LaRu3GeSi (P6/mmm)

This crystal was built from LaRu3GeSi (P-6; itself made from LaRu3Si2 by substitution) by rearranging the Si and Ge atoms into a pattern of space group P6/mmm.

Quantum ESPRESSO relaxed the cell in PBEsol, with GBRV 1.5 ultrasoft PBEsol pseudopotentials, cutoffs of 40 Ry for the orbitals and 320 Ry for the density, and Gaussian smearing of 0.1 eV. A copy was also relaxed with the machine-learned potential SevenNet-l3i5.

Computing times, on virtual CPUs of a shared server
Method | k-points | One run
PBEsol (Quantum ESPRESSO) | 7×7×4 | 2.3 min on 8 CPUs
r2SCAN (VASP) | 7×7×4 | not given
SevenNet-l3i5 | n/a | under 1 s on 1 CPU
One run is the wall time to compute the 12-atom cell from scratch, at fixed geometry with those k-points, plus any analysis of its bands, orbitals and charges, which differs between methods.

A machine-learned potential finds that this structure, once disturbed, distorts and gains at least 6 meV per atom. The density of states is a broadened average over interpolated bands, and can be 20% or more from the value at the Fermi level itself.

Hexagonal, P6/mmm (No. 191), with a = 5.610 Å, c = 7.362 Å
Si 2c (1/3, 2/3, 0)
Ge 2d (1/3, 2/3, 1/2)
Ru 6i (0, 1/2, 0.241)
La 1b (0, 0, 1/2), 1a (0, 0, 0)

Method | Formation energy (eV/atom) | Volume per atom (Å³) | Density of states within 0.4 eV of E_F (states/eV per atom)
PBEsol | −0.543 | 16.72 | 0.86
SevenNet-l3i5 | −0.592 | 17.43 | n/a

It has no band gap in PBEsol, and the states at the Fermi level are mainly Ru d.

At 0 K, SevenNet-l3i5 finds it unstable, with imaginary vibration at the zone centre (down to 28i cm⁻¹).